Crystal record: TaMoNbWN4 (Pm)

TaMoNbWN4 was derived from Ta2NbWN4 (Pmm2; itself made from NbN by substitution) by making a 2 + 2 superlattice of Ta and Mo (010) planes (on the ordered crystal's own axes).

r2SCAN: meta-GGA DFT (VASP), gave the structure
PBE: plane-wave DFT (Quantum ESPRESSO), relaxed for itself
MACE-MPA-0: machine-learned potential, relaxed for itself

Computing times, on virtual CPUs of a shared server
Method | k-points | One run
r2SCAN (VASP) | 11×6×3 | not given
r2SCAN (GPAW) | 11×6×3 | 11 min on 8 CPUs
PBE (Quantum ESPRESSO) | 11×6×3 | not given
r2SCAN+rVV10 (VASP) | 11×6×3 | not given
MACE-MPA-0 | n/a | under 1 s on 1 CPU
One run is the wall time to compute the 16-atom cell from scratch, at fixed geometry with those k-points, plus any analysis of its bands, orbitals and charges, which differs between methods.

The density of states is a broadened average over interpolated bands, and can be 20% or more from the value at the Fermi level itself.

Property | Method and value
Formation energy (eV/atom) | r2SCAN gives −0.849, PBE gives −0.703, MACE-MPA-0 gives −0.672
Volume per atom (Å³) | r2SCAN gives 10.51, PBE gives 10.60, MACE-MPA-0 gives 10.42
Bulk modulus (GPa) | MACE-MPA-0 gives 403
Density of states within 0.4 eV of E_F (states/eV per atom) | r2SCAN gives 0.37, PBE gives 0.40

It has no band gap in r2SCAN, and the states at the Fermi level are mainly Mo d and W d.

At 0 K, MACE-MPA-0 finds no imaginary vibration in a supercell of 32 atoms.

The crystal is monoclinic (Pm). Its primitive cell in POSCAR format:
TaMoNbWN4
1.0
0 2.8691 0
0.003 0 5.8168
10.0739 0 0.0052
N Nb Mo Ta W
8 2 2 2 2
Direct
0 0.2521 0.0843
0 0.7464 0.0835
0 0 0.3347
0 0.5064 0.3334
0 0.2488 0.5849
0 0.7504 0.5848
0 0.9993 0.8291
0 0.4992 0.8281
0.5 0.2484 0.9158
0.5 0.7503 0.9155
0.5 0.9995 0.1686
0.5 0.2467 0.4197
0.5 0.4989 0.168
0.5 0.754 0.4176
0.5 0.006 0.6662
0.5 0.4936 0.666